Relaxed structures: Y2Mn2CSi2

In Y2Mn2CSi2, the spins of the Mn atoms were started parallel, alternating in sign from one plane of Mn to the next, or absent. Indices refer to the conventional cell of the ordered crystal (C2/m). The atoms, the lattice and the sizes of the moments relaxed in each state.

Y2Mn2CSi2 (C2/m), no spin, relaxed in PBEsol (VASP):
{"group": "C2/m", "cell": {"a": 10.497, "b": 3.836, "c": 6.765, "beta": 128.45}, "sites": [["C", "2a", 0, 0, 0], ["Mn", "4i", 0.2018, 0, 0.0889], ["Si", "4i", 0.1534, 0, 0.7054], ["Y", "4i", 0.0654, 0.5, 0.2954]]}
